NbV4Ir (F-43m)

NbV4Ir was derived from NbFe4Co (F-43m) by replacing Fe by V, then replacing Co by Ir.

Our DFT code relaxed the cell in r2SCAN, with our DFT code's soft PAW datasets, plane waves to 500 eV, Gaussian smearing of 0.1 eV. That geometry also served for the hybrid HSE06 (our DFT code). A copy was also relaxed with PBEsol (our DFT code) and the machine-learned potential PET-OMat-S.

Computing times, on virtual CPUs of a shared Intel Xeon server
Method | k-points | One run
r2SCAN (our DFT code) | 10×10×10 | 84 s on 1 CPU
r2SCAN (GPAW) | 10×10×10 | not given
PBEsol (our DFT code) | 10×10×10 | 37 s on 1 CPU
r2SCAN+rVV10 (our DFT code) | 10×10×10 | 1.8 min on 1 CPU
HSE06 (our DFT code) | 8×8×8 | 2.4 min on 6 CPUs
HISS (our DFT code) | 8×8×8 | 74 s on 6 CPUs
PET-OMat-S | n/a | under 1 s on 1 CPU
One run is the wall time to compute the 6-atom cell from scratch, at fixed geometry with those k-points, plus any analysis of its bands, orbitals and charges, which differs between methods.

HSE06 tends to make a metal's bands too wide and its moments too large, so a GGA is often nearer to measurement. The density of states is a broadened average over interpolated bands, and can be 20% or more from the value at the Fermi level itself.

The crystal is cubic (F-43m). Its primitive cell in JSON:
{"lattice_angstrom": [[0.0, 3.4846, 3.4846], [3.4846, 0.0, 3.4846], [3.4846, 3.4846, 0.0]], "species": ["V", "V", "V", "V", "Ir", "Nb"], "fractional": [[0.3748, 0.8755, 0.3748], [0.3748, 0.3748, 0.8755], [0.3748, 0.3748, 0.3748], [0.8755, 0.3748, 0.3748], [0.75, 0.75, 0.75], [0.0, 0.0, 0.0]]}

Formation energy (eV/atom): r2SCAN gives −0.152, PBEsol gives −0.135, PET-OMat-S gives −0.129
Volume per atom (Å³): r2SCAN gives 14.10, PBEsol gives 13.82, PET-OMat-S gives 14.35
Bulk modulus (GPa): PBEsol gives 225, PET-OMat-S gives 200
Density of states at E_F (states/eV per atom): r2SCAN gives 1.23, HSE06 gives 0.84, PBEsol gives 1.27
Shear modulus (GPa): PBEsol gives 82, PET-OMat-S gives 69
Debye temperature from elasticity (K): PBEsol gives 404, PET-OMat-S gives 373
Highest phonon at Γ (cm⁻¹): PBEsol gives 420, PET-OMat-S gives 413

It has no band gap in r2SCAN, and the states at the Fermi level are mainly V d. It has none in HSE06 or HISS either.

At 0 K, PBEsol finds no imaginary vibration at the zone centre.